Relaxed structures: YCu3Al2

One point defect at a time was put into YCu3Al2: Cu-on-Al antisite; Y-on-Al antisite; Al-on-Y antisite. The perfect cell has 24 atoms. Its lattice was held, and the atoms relaxed.

YCu3Al2 (Cmcm), relaxed in r2SCAN:
{"group": "Cmcm", "cell": {"a": 9.49, "b": 7.983, "c": 5.158}, "sites": [["Al", "8e", 0.2154, 0.5, 0], ["Cu", "4c", 0, 0.4384, 0.75], ["Cu", "8g", 0.1773, 0.223, 0.75], ["Y", "4c", 0, 0.1901, 0.25]]}

YCu3Al2 (Cmcm), relaxed in PBEsol:
{"group": "Cmcm", "cell": {"a": 9.41, "b": 7.895, "c": 5.166}, "sites": [["Al", "8e", 0.2162, 0.5, 0], ["Cu", "4c", 0, 0.444, 0.25], ["Cu", "8g", 0.1708, 0.2203, 0.25], ["Y", "4c", 0, 0.1855, 0.75]]}

A neutral Cu-on-Al antisite in YCu3Al2 (Cmcm), 24-atom cell, relaxed in r2SCAN:
24
Lattice="0 -7.9828 0 4.745 3.9914 5.1581 -4.745 -3.9914 5.1581" pbc="T T T"
Y 0.024 -6.494 1.283
Cu -0.018 -3.537 1.31
Al 2.052 -4 2.581
Al -2.06 -3.989 2.659
Cu -3.088 -10.17 3.875
Cu -1.676 -6.197 3.879
Cu 1.693 -6.207 3.858
Cu 0.006 -4.474 3.9
Cu 3.084 -2.209 3.858
Y -0.004 -1.523 3.876
Al -2.705 -7.983 5.158
Cu -2.086 -3.991 5.158
Al 2.079 -3.991 5.158
Al 2.687 0 5.158
Y -0.004 -6.459 6.441
Cu -3.088 -5.796 6.441
Cu 0.006 -3.508 6.416
Cu -1.676 -1.786 6.437
Cu 1.693 -1.776 6.458
Cu 3.084 2.209 6.458
Al -2.06 -3.993 7.658
Al 2.052 -3.983 7.735
Cu -0.018 -4.446 9.006
Y 0.024 -1.489 9.033

A neutral Cu-on-Al antisite in YCu3Al2 (Cmcm), 24-atom cell, relaxed in PBEsol:
24
Lattice="0 -7.8955 0 4.7048 3.9477 5.1664 -4.7048 -3.9477 5.1664" pbc="T T T"
Y 0.026 -6.471 1.298
Cu -0.02 -3.554 1.317
Al 2.041 -3.943 2.585
Al -2.047 -3.928 2.667
Cu -3.147 -10.084 3.895
Cu 1.649 -6.153 3.851
Cu -1.636 -6.137 3.88
Cu 0.009 -4.397 3.915
Cu 3.142 -2.213 3.87
Y -0.007 -1.49 3.9
Al -2.68 -7.895 5.166
Cu -2.074 -3.948 5.166
Al 2.073 -3.948 5.166
Al 2.659 0 5.166
Y -0.007 -6.405 6.432
Cu -3.147 -5.707 6.438
Cu 0.009 -3.499 6.417
Cu -1.636 -1.759 6.452
Cu 1.649 -1.743 6.481
Cu 3.142 2.213 6.463
Al -2.047 -3.967 7.666
Al 2.041 -3.953 7.748
Cu -0.02 -4.342 9.015
Y 0.026 -1.425 9.035

A neutral Y-on-Al antisite in YCu3Al2 (Cmcm), 24-atom cell, relaxed in r2SCAN:
24
Lattice="0 -7.9828 0 4.745 3.9914 5.1581 -4.745 -3.9914 5.1581" pbc="T T T"
Y -0.11 -6.431 1.154
Cu -0.001 -3.47 1.19
Al -2.142 -4.1 2.441
Al 2.188 -4.081 2.596
Cu 0.033 -4.476 3.388
Cu -3.034 -10.119 3.692
Y -0.001 -1.344 3.661
Cu -1.21 -6.448 3.893
Cu 2.92 -2.191 3.903
Cu 1.408 -6.25 4.027
Al -2.63 -7.983 5.158
Y -1.833 -3.991 5.158
Al 1.708 -3.991 5.158
Al 2.651 0 5.158
Cu 1.408 -1.733 6.289
Cu -1.21 -1.535 6.423
Cu 2.92 2.191 6.413
Cu -3.034 -5.846 6.624
Y -0.001 -6.639 6.655
Cu 0.033 -3.507 6.928
Al 2.188 -3.902 7.72
Al -2.142 -3.883 7.875
Cu -0.001 -4.513 9.127
Y -0.11 -1.552 9.162

A neutral Y-on-Al antisite in YCu3Al2 (Cmcm), 24-atom cell, relaxed in PBEsol:
24
Lattice="0 -7.8955 0 4.7048 3.9477 5.1664 -4.7048 -3.9477 5.1664" pbc="T T T"
Y -0.096 -6.366 1.154
Cu -0.004 -3.437 1.181
Al -2.144 -4.09 2.453
Al 2.184 -4.066 2.598
Cu 0.029 -4.394 3.384
Cu -3.012 -10.014 3.683
Y -0.006 -1.325 3.661
Cu -1.168 -6.376 3.913
Cu 2.902 -2.173 3.903
Cu 1.372 -6.176 4.059
Al -2.597 -7.895 5.166
Y -1.825 -3.948 5.166
Al 1.69 -3.948 5.166
Al 2.617 0 5.166
Cu 1.372 -1.719 6.273
Cu -1.168 -1.52 6.419
Cu 2.902 2.173 6.429
Cu -3.012 -5.777 6.65
Y -0.006 -6.57 6.672
Cu 0.029 -3.501 6.949
Al 2.184 -3.829 7.735
Al -2.144 -3.805 7.88
Cu -0.004 -4.459 9.152
Y -0.096 -1.53 9.179

A neutral Al-on-Y antisite in YCu3Al2 (Cmcm), 24-atom cell, relaxed in r2SCAN:
{"group": "Imm2", "cell": {"a": 9.49, "b": 10.316, "c": 7.983}, "sites": [["Al", "2b", 0, 0.5, 0.074], ["Al", "8e", 0.2166, 0.1261, 0.4857], ["Al", "8e", 0.2213, 0.3728, 0.5417], ["Cu", "2a", 0, 0, 0.5876], ["Cu", "2b", 0, 0.5, 0.3986], ["Cu", "4c", 0.1324, 0.5, 0.7877], ["Cu", "4c", 0.2282, 0, 0.7757], ["Cu", "4d", 0, 0.2517, 0.4715], ["Cu", "8e", 0.1358, 0.289, 0.2165], ["Y", "2a", 0, 0, 0.2173], ["Y", "4d", 0, 0.2256, 0.8384]]}

A neutral Al-on-Y antisite in YCu3Al2 (Cmcm), 24-atom cell, relaxed in PBEsol:
{"group": "Imm2", "cell": {"a": 9.41, "b": 10.333, "c": 7.895}, "sites": [["Al", "2a", 0, 0, 0.0777], ["Al", "8e", 0.2165, 0.3738, 0.482], ["Al", "8e", 0.2233, 0.1277, 0.5429], ["Cu", "2a", 0, 0, 0.4073], ["Cu", "2b", 0, 0.5, 0.5874], ["Cu", "4c", 0.1303, 0, 0.7862], ["Cu", "4c", 0.2262, 0.5, 0.7761], ["Cu", "4d", 0, 0.2473, 0.4732], ["Cu", "8e", 0.1357, 0.2095, 0.2161], ["Y", "2b", 0, 0.5, 0.2145], ["Y", "4d", 0, 0.2747, 0.8391]]}
